Cs2CuInI6 (Fm-3m)

This crystal was modelled from Cs2CuAlBr6 (Fm-3m; itself made from Cs2AgInBr6 by substitution) by replacing Br by I, then replacing Al by In.

We optimised the atoms and lattice with plane-wave PBE, keeping the symmetry. For comparison we relaxed it with the machine-learned potential PET-MAD-S 1.6.

Computing times, on virtual CPUs of a shared Intel Xeon (Granite Rapids) server
Method | k-points | One run
PBE | 5×5×5 | 93 s on 1 CPU
r2SCAN+SOC | 5×5×5 | 5.1 min on 4 CPUs
HSE06+D4 | 3×3×3 | 2.8 min on 2 CPUs
PET-MAD-S 1.6 | n/a | under 1 s on 1 CPU
One run is the wall time to compute the 10-atom cell from scratch, at fixed geometry with those k-points, plus any analysis of its bands, orbitals and charges, which differs between methods.

A machine-learned potential finds that this structure, once disturbed, distorts and gains at least 40 meV per atom. The formation energy's elemental references include the I2 molecule.

data_Cs2CuInI6
_symmetry_space_group_name_H-M 'Fm-3m'
_symmetry_Int_Tables_number 225
_cell_length_a 11.784
_cell_length_b 11.784
_cell_length_c 11.784
_cell_angle_alpha 90
_cell_angle_beta 90
_cell_angle_gamma 90
loop_
_atom_site_label
_atom_site_fract_x
_atom_site_fract_y
_atom_site_fract_z
In1 0 0 0
Cu1 0 0 0.5
I1 0 0 0.2568
Cs1 0.25 0.25 0.25

In has 6 I at 3.03 Å; Cu has 6 I at 2.87 Å.

Formation energy (eV/atom): PBE gives −0.940, PET-MAD-S 1.6 gives −1.143
Volume per atom (Å³): PBE gives 40.91, PET-MAD-S 1.6 gives 39.50
Highest TO phonon at Γ (cm⁻¹): PBE gives 111, PET-MAD-S 1.6 gives 126

It has no band gap in PBE.

At 0 K, PBE finds it unstable, with imaginary vibration at the zone centre (down to 27i cm⁻¹).